Relaxed structures: Sr2Cu2CoO2Se2

In Sr2Cu2CoO2Se2, one Cu atom in 8 was replaced by Mg or Mn. All runs used one cell of 36 atoms, in which the atoms and the lattice relaxed.

Mg substituting for Cu in Sr2Cu2CoO2Se2 (I4/mmm), 1 in 8, spin-polarized, relaxed in PBEsol:
36
Lattice="-7.7478 0.0001 0.0005 -0.0001 7.7478 -0.0005 1.9375 1.9375 -9.8383" pbc="T T T"
O -3.872 1.939 -9.83
Co -1.938 1.938 -9.826
O -0.001 1.939 -9.826
O -1.936 3.876 -9.83
O -1.936 7.747 -9.831
Sr -3.887 3.877 -8.167
Sr 0.015 3.877 -8.16
Sr -3.882 7.746 -8.151
Sr 0.008 7.747 -8.144
Se -5.81 1.923 -6.531
Se -1.937 1.881 -6.465
Se -5.81 5.829 -6.526
Se -1.936 5.865 -6.467
Cu -5.808 3.875 -5.018
Cu -3.954 1.855 -4.921
Cu 0.082 1.855 -4.919
Mg -1.936 3.874 -4.919
Cu -3.953 5.89 -4.919
Cu 0.082 5.892 -4.917
Cu -5.815 7.752 -4.919
Cu -1.938 7.745 -4.82
Se -3.928 3.874 -3.371
Se 0.056 3.874 -3.373
Se -3.892 7.747 -3.312
Se 0.015 7.748 -3.308
Sr -5.809 1.929 -1.694
Sr -1.939 1.923 -1.678
Sr -5.809 5.819 -1.687
Sr -1.94 5.825 -1.671
O -0.001 1.939 -0.013
O -5.81 3.873 -0.008
Co -3.874 3.874 0
O -1.938 3.873 -0.008
Co -0.001 3.876 -0.012
O -0.001 5.81 -0.008
Co -7.746 7.746 0

Mg substituting for Cu in Sr2Cu2CoO2Se2 (I4/mmm), 1 in 8, spin-polarized, relaxed in r2SCAN:
36
Lattice="-7.9361 0.0374 -0.0014 -0.0374 7.9361 0.0014 1.9729 1.9729 -9.783" pbc="T T T"
Co -1.997 1.993 -9.772
O -0.054 1.991 -9.766
O -2.031 7.921 -9.766
Sr -4.001 3.993 -8.164
Sr -0.013 3.976 -8.133
Sr -4.008 7.944 -8.12
Sr -0.039 7.924 -8.118
Se -5.964 1.997 -6.509
Se -5.986 5.99 -6.47
Se -1.995 1.949 -6.398
Se -2.016 5.997 -6.417
Cu -5.962 3.982 -4.996
Cu -4.083 1.907 -4.905
Cu 0.091 1.882 -4.892
Mg -2.003 3.976 -4.892
Cu -4.097 6.07 -4.892
Cu 0.065 6.056 -4.878
Cu -5.994 7.967 -4.892
Cu -2.009 7.935 -4.787
Se -4.024 3.989 -3.366
Se 0.024 3.967 -3.385
Se -0.024 7.937 -3.274
Se -4.017 7.959 -3.313
Sr -5.951 2.012 -1.665
Sr -5.971 5.981 -1.663
Sr -2.003 1.986 -1.65
Sr -2.02 5.974 -1.619
O -3.969 2.027 0
O -0.018 2.027 -0.017
O -5.948 4.004 -0.017
Co -3.988 3.988 0
O -2.027 3.969 0
Co -0.02 3.97 -0.011
O -7.959 5.948 -0.001
Co -7.972 7.972 0
O -5.948 7.959 0.001

Mn substituting for Cu in Sr2Cu2CoO2Se2 (I4/mmm), 1 in 8, spin-polarized, relaxed in PBEsol:
36
Lattice="-7.7425 0.0001 -0.0003 -0.0001 7.7425 0.0003 1.9352 1.9352 -9.7575" pbc="T T T"
O -3.872 1.935 -9.753
O -1.936 3.871 -9.756
O -1.936 7.742 -9.751
Co -1.937 1.936 -9.744
O 0 1.936 -9.745
Sr -3.883 3.872 -8.078
Sr 0.011 3.872 -8.074
Sr -3.88 7.74 -8.071
Sr 0.007 7.741 -8.067
Se -5.807 1.923 -6.461
Se -5.807 5.819 -6.463
Se -1.938 1.916 -6.397
Se -1.937 5.823 -6.401
Cu -5.803 3.872 -4.95
Cu -3.915 1.896 -4.877
Cu 0.039 1.896 -4.879
Mn -1.935 3.87 -4.879
Cu -3.912 5.847 -4.879
Cu 0.039 5.85 -4.881
Cu -5.807 7.742 -4.879
Cu -1.937 7.739 -4.807
Se -3.888 3.872 -3.356
Se 0.019 3.873 -3.36
Se -3.884 7.742 -3.294
Se 0.012 7.742 -3.296
Sr -5.806 1.928 -1.69
Sr -1.937 1.924 -1.683
Sr -5.805 5.815 -1.686
Sr -1.937 5.818 -1.679
Co 0.001 -0.001 0
O 0 1.935 -0.012
O -5.807 3.871 -0.006
Co -3.87 3.87 0
O -1.936 3.871 -0.002
Co -0.001 3.872 -0.014
O 0 5.807 -0.004

Mn substituting for Cu in Sr2Cu2CoO2Se2 (I4/mmm), 1 in 8, spin-polarized, relaxed in r2SCAN:
36
Lattice="-7.9104 -0.0035 0.0059 0.0035 7.9104 -0.0059 1.9859 1.9859 -9.7667" pbc="T T T"
O 0.006 2.007 -9.757
O -4.017 5.922 -9.762
O -3.942 9.873 -9.755
Co -1.97 1.984 -9.748
O -1.985 3.89 -9.746
Sr -3.987 3.938 -8.106
Sr 0.001 3.997 -8.114
Sr -3.926 7.892 -8.107
Sr 0.018 7.913 -8.122
Se -5.936 1.963 -6.481
Se -1.97 1.95 -6.381
Se -5.931 5.951 -6.443
Se -1.971 5.961 -6.409
Cu -5.917 3.95 -4.973
Cu -4.018 1.922 -4.896
Cu 0.068 1.918 -4.883
Mn -1.977 3.963 -4.883
Cu -3.999 5.985 -4.883
Cu 0.064 6.003 -4.871
Cu -5.924 7.91 -4.883
Cu -1.964 7.902 -4.794
Se -3.975 3.957 -3.358
Se 0.035 3.956 -3.385
Se -3.965 7.917 -3.324
Se 0.023 7.922 -3.286
Sr -2.011 1.985 -1.653
Sr -5.906 5.912 -1.659
Sr -1.952 5.973 -1.661
Sr -5.927 1.968 -1.644
Co 0 0 0
O -0.021 1.98 -0.01
Co -3.952 3.952 0
O -1.904 3.971 -0.021
Co 0.001 3.956 -0.018
O -7.887 5.928 -0.012
O -3.936 6.003 -0.005
